Relaxed structures: SrPdCl6

In SrPdCl6, every Sr atom was replaced by Ca or Ba. Each began in the structure of SrPdCl6, and the atoms and the lattice relaxed within its symmetry.

SrPdCl6 (R-3m), unstable to distortion according to a learned potential, relaxed in r2SCAN+D3(BJ) (VASP) (doubtful):
{"group": "R-3m", "cell": {"a": 9.519, "c": 7.591}, "sites": [["Cl", "18h", 0.1071, 0.5535, 0.3485], ["Pd", "3b", 0, 0, 0.5], ["Sr", "3a", 0, 0, 0]]}

SrPdCl6 (R-3m), unstable to distortion according to a learned potential, relaxed in rev-vdW-DF2 (Quantum ESPRESSO):
{"group": "R-3m", "cell": {"a": 9.618, "c": 7.559}, "sites": [["Cl", "18h", 0.1074, 0.5537, 0.351], ["Pd", "3b", 0, 0, 0.5], ["Sr", "3a", 0, 0, 0]]}

SrPdCl6 (R-3m), unstable to distortion according to a learned potential, relaxed in HSE06+D3 (VASP) (doubtful: it relaxed to a cell whose proportions differ from the given one's by over 8%):
{"group": "R-3m", "cell": {"a": 10.164, "c": 7.317}, "sites": [["Cl", "18h", 0.1061, 0.2121, 0.6861], ["Pd", "3b", 0, 0, 0.5], ["Sr", "3a", 0, 0, 0]]}

CaPdCl6 (R-3m), unstable to distortion according to a learned potential, relaxed in rev-vdW-DF2 (Quantum ESPRESSO):
{"group": "R-3m", "cell": {"a": 10.786, "c": 6.776}, "sites": [["Ca", "3a", 0, 0, 0], ["Cl", "18h", 0.1016, 0.2032, 0.7043], ["Pd", "3b", 0, 0, 0.5]]}

CaPdCl6 (R-3m), unstable to distortion according to a learned potential, relaxed in HSE06+D3 (VASP):
{"group": "R-3m", "cell": {"a": 10.913, "c": 6.774}, "sites": [["Ca", "3a", 0, 0, 0], ["Cl", "18h", 0.099, 0.198, 0.7012], ["Pd", "3b", 0, 0, 0.5]]}

BaPdCl6 (R-3m), unstable to distortion according to a learned potential, relaxed in rev-vdW-DF2 (Quantum ESPRESSO):
{"group": "R-3m", "cell": {"a": 9.36, "c": 7.998}, "sites": [["Ba", "3a", 0, 0, 0], ["Cl", "18h", 0.1004, 0.5502, 0.341], ["Pd", "3b", 0, 0, 0.5]]}

BaPdCl6 (R-3m), unstable to distortion according to a learned potential, relaxed in HSE06+D3 (VASP):
{"group": "R-3m", "cell": {"a": 9.489, "c": 7.931}, "sites": [["Ba", "3a", 0, 0, 0], ["Cl", "18h", 0.1074, 0.5537, 0.3397], ["Pd", "3b", 0, 0, 0.5]]}

CaPdCl6 (R-3m), held on the lattice of SrPdCl6, relaxed in r2SCAN+D3(BJ) (VASP) (doubtful):
{"group": "R-3m", "cell": {"a": 9.518, "c": 7.591}, "sites": [["Ca", "3a", 0, 0, 0], ["Cl", "18h", 0.1106, 0.2212, 0.6895], ["Pd", "3b", 0, 0, 0.5]]}

CaPdCl6 (R-3m), held on the lattice of SrPdCl6, relaxed in rev-vdW-DF2 (Quantum ESPRESSO):
{"group": "R-3m", "cell": {"a": 9.617, "c": 7.56}, "sites": [["Ca", "3a", 0, 0, 0], ["Cl", "18h", 0.11, 0.2201, 0.6932], ["Pd", "3b", 0, 0, 0.5]]}

CaPdCl6 (R-3m), held on the lattice of SrPdCl6, relaxed in HSE06+D3 (VASP) (doubtful: it relaxed to a cell whose proportions differ from the given one's by over 8%):
{"group": "R-3m", "cell": {"a": 10.167, "c": 7.317}, "sites": [["Ca", "3a", 0, 0, 0], ["Cl", "18h", 0.1034, 0.2068, 0.6957], ["Pd", "3b", 0, 0, 0.5]]}
